Relaxed structures: AlBN2

In AlBN2, every B atom was replaced by P or Ga. Each began in the structure of AlBN2, and the atoms and the lattice relaxed within its symmetry.

AlBN2 (P-4m2), relaxed in PBEsol (VASP):
{"group": "P-4m2", "cell": {"a": 2.793, "c": 8.223}, "sites": [["Al", "2g", 0, 0.5, 0.1445], ["B", "2g", 0, 0.5, 0.6056], ["N", "1b", 0.5, 0.5, 0], ["N", "1c", 0.5, 0.5, 0.5], ["N", "2e", 0, 0, 0.2906]]}

AlBN2 (P-4m2), relaxed in TPSS (VASP):
{"group": "P-4m2", "cell": {"a": 2.805, "c": 8.244}, "sites": [["Al", "2g", 0, 0.5, 0.144], ["B", "2g", 0, 0.5, 0.6059], ["N", "1b", 0.5, 0.5, 0], ["N", "1c", 0.5, 0.5, 0.5], ["N", "2e", 0, 0, 0.2894]]}

AlPN2 (P-4m2), unstable to distortion according to a learned potential, relaxed in PBEsol (VASP):
{"group": "P-4m2", "cell": {"a": 3.36, "c": 7.537}, "sites": [["Al", "2g", 0, 0.5, 0.1336], ["N", "1b", 0.5, 0.5, 0], ["N", "1c", 0.5, 0.5, 0.5], ["N", "2e", 0, 0, 0.2724], ["P", "2g", 0, 0.5, 0.6261]]}

AlPN2 (P-4m2), unstable to distortion according to a learned potential, relaxed in TPSS (VASP):
{"group": "P-4m2", "cell": {"a": 3.418, "c": 7.385}, "sites": [["Al", "2g", 0, 0.5, 0.1323], ["N", "1b", 0.5, 0.5, 0], ["N", "1c", 0.5, 0.5, 0.5], ["N", "2e", 0, 0, 0.2683], ["P", "2g", 0, 0.5, 0.625]]}

AlGaN2 (P-4m2), relaxed in PBEsol (VASP):
{"group": "P-4m2", "cell": {"a": 3.141, "c": 8.851}, "sites": [["Al", "2g", 0, 0.5, 0.1213], ["Ga", "2g", 0, 0.5, 0.6288], ["N", "1b", 0.5, 0.5, 0], ["N", "1c", 0.5, 0.5, 0.5], ["N", "2e", 0, 0, 0.2414]]}

AlGaN2 (P-4m2), relaxed in TPSS (VASP):
{"group": "P-4m2", "cell": {"a": 3.154, "c": 8.893}, "sites": [["Al", "2g", 0, 0.5, 0.1206], ["Ga", "2g", 0, 0.5, 0.6295], ["N", "1b", 0.5, 0.5, 0], ["N", "1c", 0.5, 0.5, 0.5], ["N", "2e", 0, 0, 0.2398]]}

AlPN2 (P-4m2), held on the lattice of AlBN2, relaxed in PBEsol (VASP):
{"group": "P-4m2", "cell": {"a": 2.793, "c": 8.223}, "sites": [["Al", "2g", 0, 0.5, 0.1325], ["N", "1b", 0.5, 0.5, 0], ["N", "1c", 0.5, 0.5, 0.5], ["N", "2e", 0, 0, 0.2726], ["P", "2g", 0, 0.5, 0.6232]]}

AlPN2 (P-4m2), held on the lattice of AlBN2, relaxed in TPSS (VASP):
{"group": "P-4m2", "cell": {"a": 2.806, "c": 8.243}, "sites": [["Al", "2g", 0, 0.5, 0.1326], ["N", "1b", 0.5, 0.5, 0], ["N", "1c", 0.5, 0.5, 0.5], ["N", "2e", 0, 0, 0.2721], ["P", "2g", 0, 0.5, 0.624]]}
